Relaxed structures: Ge4STe3

One point defect at a time was put into Ge4STe3: Ge-on-S antisite; H interstitial; F interstitial. The perfect cell has 32 atoms. Its lattice was held, and the atoms relaxed.

A neutral Ge-on-S antisite in Ge4STe3 (Cm), 32-atom cell, relaxed in r2SCAN:
32
Lattice="0.6987 0 -8.7921 0.3493 -8.116 -4.396 -11.9726 0 0.1427" pbc="T T T"
Ge 0.791 -4.048 -10.915
Te -5.106 -6.09 -8.989
Te -5.111 -2.049 -8.958
Te -11.108 -6.088 -8.861
Te -11.134 -2.026 -8.873
Ge -2.241 -6.338 -8.721
Ge -8.226 -5.964 -8.566
Ge -8.313 -2.134 -8.57
Ge -2.396 -1.955 -8.394
S -8.1 -4.078 -6.964
Te -2.302 -4.148 -6.779
Te -8.277 0 -6.768
Ge -2.349 0 -6.702
Ge -5.653 -4.048 -6.572
Ge 0.442 -4.068 -6.519
Ge -5.442 0 -6.515
Ge 0.231 0 -6.49
Te -5.46 -6.067 -4.562
Te -5.455 -2.026 -4.593
Te -11.483 -6.09 -4.477
Te -11.457 -2.028 -4.465
Ge -2.59 -1.778 -4.325
Ge -8.662 -5.982 -4.174
Ge -8.575 -2.152 -4.17
Ge -2.745 -6.161 -3.998
S -8.449 -4.038 -2.568
S -2.453 0 -2.637
Te -2.652 -3.968 -2.383
Te -8.55 0 -2.355
Ge -6.002 -4.068 -2.176
Ge -0.015 0 -2.205
Ge -5.8 0 -2.081

A neutral Ge-on-S antisite in Ge4STe3 (Cm), 32-atom cell, relaxed in PBE:
32
Lattice="0.5819 0 -8.6984 0.291 -8.2231 -4.3492 -11.9996 0 -0.02" pbc="T T T"
Ge 0.662 -4.098 -10.848
Te -11.251 -6.171 -8.919
Te -5.235 -6.169 -8.941
Te -11.288 -2.051 -8.91
Te -5.256 -2.074 -8.932
Ge -2.356 -6.43 -8.656
Ge -8.35 -6.055 -8.601
Ge -8.425 -2.164 -8.587
Ge -2.49 -2.015 -8.374
S -8.243 -4.13 -6.966
Te -8.391 0 -6.765
Te -2.411 -4.211 -6.707
Ge -2.449 0 -6.677
Ge -5.772 -4.102 -6.632
Ge -5.502 0 -6.578
Ge 0.371 -4.125 -6.499
Ge 0.18 0 -6.504
Te -11.578 -6.172 -4.561
Te -5.547 -6.149 -4.583
Te -11.542 -2.052 -4.57
Te -5.526 -2.055 -4.592
Ge -8.641 -2.168 -4.252
Ge -2.647 -1.793 -4.307
Ge -8.716 -6.059 -4.237
Ge -2.781 -6.208 -4.025
S -8.534 -4.093 -2.617
S -2.532 0 -2.587
Te -2.702 -4.012 -2.357
Te -8.637 0 -2.414
Ge -6.063 -4.121 -2.283
Ge -5.847 0 -2.215
Ge -0.061 0 -2.21

A neutral H interstitial in Ge4STe3 (Cm), 32-atom cell, relaxed in r2SCAN:
33
Lattice="0.6987 0 -8.7921 0.3493 -8.116 -4.396 -11.9726 0 0.1427" pbc="T T T"
Ge 0.79 -8.114 -11.029
Ge -5.249 -4.129 -10.906
Ge -11.084 -4.021 -10.796
Te -5.016 -6.174 -8.944
Te -11 -6.068 -8.906
Te -5.054 -2.107 -8.945
Te -11.022 -1.983 -8.888
Ge -2.154 -1.924 -8.656
Ge -8.171 -6.01 -8.621
Ge -8.158 -2.188 -8.6
Ge -2.152 -6.124 -8.548
S -1.995 -0.02 -7.111
S -8.014 -4.129 -7.028
Te -2.168 -3.997 -6.798
Te -8.152 -0.046 -6.78
S -1.95 -7.832 -6.728
Ge 0.495 -8.012 -6.554
Ge -5.587 -4.154 -6.645
Ge -5.407 -0.075 -6.498
Ge -11.39 -3.995 -6.384
H -2.234 -1.718 -4.7
Te -5.333 -6.176 -4.609
Te -5.589 -2.172 -4.646
Te -11.299 -6.016 -4.454
Te -11.413 -1.982 -4.486
Ge -2.493 -6.282 -4.308
Ge -8.612 -2.181 -4.157
Ge -8.498 -5.964 -4.136
Ge -3.154 -1.757 -3.443
S -8.402 -4.114 -2.502
Te -2.555 -4.181 -2.354
Te -8.529 -0.041 -2.377
Ge -5.78 -0.079 -2.086

A neutral H interstitial in Ge4STe3 (Cm), 32-atom cell, relaxed in PBE:
33
Lattice="0.5819 0 -8.6984 0.291 -8.2231 -4.3492 -11.9996 0 -0.02" pbc="T T T"
Te -11.151 -6.163 -8.946
Te -5.158 -6.233 -8.918
Te -5.179 -2.112 -8.923
Te -11.159 -2.029 -8.938
Ge -8.296 -6.062 -8.637
Ge -8.276 -2.21 -8.62
Ge -2.261 -1.956 -8.608
Ge -2.281 -6.169 -8.508
S -8.164 -4.157 -7.007
S -2.132 -0.031 -7.044
Te -8.282 -0.043 -6.781
S -2.096 -7.967 -6.667
Ge -5.695 -4.171 -6.678
Te -2.297 -4.052 -6.719
Ge -5.492 -0.041 -6.583
Ge 0.338 -0.007 -6.609
Ge 0.391 -8.141 -6.54
Ge -11.502 -4.068 -6.541
H -2.208 -1.797 -4.693
Te -5.423 -6.228 -4.6
Te -11.398 -6.122 -4.562
Te -5.636 -2.148 -4.631
Te -11.482 -2.032 -4.58
Ge -2.542 -6.398 -4.323
Ge -8.562 -6.062 -4.219
Ge -8.673 -2.193 -4.235
Ge -3.168 -1.821 -3.432
S -8.482 -4.167 -2.563
Te -8.61 -0.02 -2.428
Te -2.587 -4.279 -2.332
Ge -6.005 -4.168 -2.234
Ge -11.808 -4.094 -2.197
Ge -5.832 -0.036 -2.197

A neutral F interstitial in Ge4STe3 (Cm), 32-atom cell, relaxed in r2SCAN:
33
Lattice="0.6987 0 -8.7921 0.3493 -8.116 -4.396 -11.9726 0 0.1427" pbc="T T T"
S -1.855 -8.04 -11.499
Ge 0.565 -8.041 -11.025
Ge 0.75 -4.03 -10.956
Ge -5.379 -4.003 -10.785
Te -5.2 -6.111 -8.919
Te -11.195 -6.028 -8.92
Ge -8.199 -2.279 -8.896
Te -11.121 -2.005 -8.937
Te -5.139 -1.931 -8.894
Ge -8.283 -6.073 -8.728
Ge -2.295 -1.877 -8.679
Ge -2.332 -6.223 -8.623
S -8.058 -4.101 -7.383
S -2.193 -8.065 -6.954
Te -2.351 -4.045 -6.883
Te -8.393 -0.114 -6.821
Ge -5.72 -4.044 -6.658
Ge 0.264 -8.07 -6.58
Te -8.404 -7.802 -6.523
Ge 0.388 -3.978 -6.501
Ge -5.704 -0.046 -6.454
Ge -5.645 -7.987 -6.41
F -9.227 -3.65 -4.953
Te -5.875 -2.092 -4.599
Te 0.139 -1.904 -4.633
Te -11.554 -6.06 -4.502
Te -5.54 -5.985 -4.537
Ge -2.727 -6.149 -4.276
Ge -8.737 -6.176 -4.218
Ge -2.689 -1.805 -4.2
Ge -8.719 -2.265 -3.892
Te -2.688 -3.986 -2.447
S -8.497 -3.869 -2.115

A neutral F interstitial in Ge4STe3 (Cm), 32-atom cell, relaxed in PBE:
33
Lattice="0.5819 0 -8.6984 0.291 -8.2231 -4.3492 -11.9996 0 -0.02" pbc="T T T"
S -2.047 -8.149 -11.354
Ge 0.412 -8.139 -10.935
Ge -5.51 -4.056 -10.839
Te -5.308 -6.182 -8.935
Te -11.339 -6.098 -8.946
Ge -8.289 -2.33 -8.92
Te -11.286 -2.016 -8.946
Te -5.265 -1.955 -8.911
Ge -8.375 -6.142 -8.8
Ge -2.408 -6.286 -8.556
Ge -2.362 -1.903 -8.63
S -8.147 -4.167 -7.401
S -2.351 -8.154 -6.854
Te -2.469 -4.073 -6.799
Te -8.519 -0.106 -6.83
Ge -5.791 -4.104 -6.727
Te -8.53 -7.935 -6.604
Ge -5.783 -0.031 -6.561
Ge 0.152 -8.171 -6.521
Ge -5.729 -8.099 -6.507
Ge 0.304 -4.026 -6.469
F -9.383 -3.749 -5.01
Te -11.671 -6.127 -4.577
Te -5.644 -6.065 -4.567
Te -5.917 -2.091 -4.624
Te 0.076 -1.919 -4.557
Ge -8.795 -6.26 -4.298
Ge -2.775 -6.259 -4.256
Ge -2.778 -1.835 -4.16
Ge -8.809 -2.307 -3.982
Te -2.77 -4.049 -2.402
Ge 0.014 -4.07 -2.156
S -8.565 -3.948 -2.207
